Computed properties of Ti6GaO (R-3)

Ti6GaO was modelled from Ti6GaN (R-3) by replacing N by O.

How was it computed?
Our DFT code relaxed the cell in r2SCAN, with our DFT code's soft PAW datasets, plane waves to 500 eV, Gaussian smearing of 0.1 eV. A copy was also relaxed with PBEsol (our DFT code).

Computing times, on virtual CPUs of a shared AMD EPYC server
Method | k-points | One run
r2SCAN (our DFT code) | 8×8×8 | 39 s on 1 CPU
PBEsol (our DFT code) | 8×8×8 | 40 s on 1 CPU
LAK (VASP) | 8×8×8 | not given
HSE06 (our DFT code) | 7×7×7 | 50 s on 6 CPUs
PBEsol+DMFT (w2dynamics) | 8×8×8 | not given
One run is the wall time to compute the 8-atom cell from scratch, at fixed geometry with those k-points, plus any analysis of its bands, orbitals and charges, which differs between methods. DMFT's k-points and times are for primitive cells, which can have fewer atoms, and one run covers its bands and all the iterations of its loop.

The resistivity is only the part that phonons cause in a perfect, ordered crystal, by the Boltzmann equation with harmonic phonons and no thermal expansion. In tests, half of 74 compounds measured 1.1 to 2 times r2SCAN's value, or 1.2 to 2.1 times PBEsol's, in part from their defects. A quarter measured more, carbides often several times as much, and a few about a third less than was computed. Oxides are less sure: in IrO₂, both functionals give only about a quarter of a clean crystal's value. With a mean free path under about 3 nm a real metal's resistivity begins to saturate. That is left out, and may be why PBEsol puts titanium's and vanadium's about 25% high. Vanadium's is 60% high in r2SCAN, which makes its coupling too strong. The mean over directions is the inverse of the mean conductivity, and is near a polycrystal's value.

What does the calculation predict?
Formation energy (eV/atom): r2SCAN gives −0.902, PBEsol gives −0.876
Volume per atom (Å³): r2SCAN gives 15.03, PBEsol gives 14.65
Resistivity from phonons at 300 K (mean over directions), in μΩ cm: r2SCAN gives 93.5, PBEsol gives 95.0
Bulk modulus (GPa): PBEsol gives 140

It has no band gap in r2SCAN, and the states at the Fermi level are mainly Ti d. It has none in HSE06 either. Dynamical mean-field theory (PBEsol+DMFT in w2dynamics; U = 4.6 eV and J = 0.57 eV on Ti d; a static U of 8 eV on O p) describes the paramagnet at 600 K. Such results depend on U and J, and some true Mott insulators stay metals. The paramagnet is a Fermi liquid. It has a mass enhancement of 1.3 and no large unscreened d moment.

What is known of its stability?
At 0 K, r2SCAN finds no imaginary vibration in a supercell of 64 atoms.

Where are the atoms?
The crystal is trigonal (R-3). Its primitive cell in JSON:
{"lattice_angstrom": [[3.8863, 2.2438, 2.2981], [-3.8863, 2.2438, 2.2981], [0.0, -4.4876, 2.2981]], "species": ["O", "Ti", "Ti", "Ti", "Ti", "Ti", "Ti", "Ga"], "fractional": [[0.5, 0.5, 0.5], [0.7427, 0.8349, 0.4046], [0.2573, 0.1651, 0.5954], [0.4046, 0.7427, 0.8349], [0.5954, 0.2573, 0.1651], [0.8349, 0.4046, 0.7427], [0.1651, 0.5954, 0.2573], [0.0, 0.0, 0.0]]}